Relaxed structures: Gd2Zr2O7

In Gd2Zr2O7, every Gd atom was replaced by Nd, Sm, Dy or Er. Each began in the structure of Gd2Zr2O7, and the atoms and the lattice relaxed within its symmetry.

Er2Zr2O7 (C2/m), spin-polarized, relaxed in PBEsol (VASP):
{"group": "C2/m", "cell": {"a": 6.897, "b": 9.339, "c": 5.525, "beta": 99.53}, "sites": [["Er", "4g", 0, 0.3093, 0], ["O", "2c", 0, 0, 0.5], ["O", "4i", 0.0572, 0.5, 0.2669], ["O", "8j", 0.2343, 0.1762, 0.2004], ["Zr", "4i", 0.2416, 0.5, 0.5995]]}

Nd2Zr2O7 (C2/m), held on the lattice of Gd2Zr2O7, spin-polarized, relaxed in PBEsol (VASP):
{"group": "C2/m", "cell": {"a": 6.966, "b": 9.521, "c": 5.567, "beta": 99.82}, "sites": [["Nd", "4g", 0, 0.3061, 0], ["O", "2c", 0, 0, 0.5], ["O", "4i", 0.0559, 0.5, 0.2732], ["O", "8j", 0.2366, 0.1736, 0.2088], ["Zr", "4i", 0.2412, 0.5, 0.5954]]}
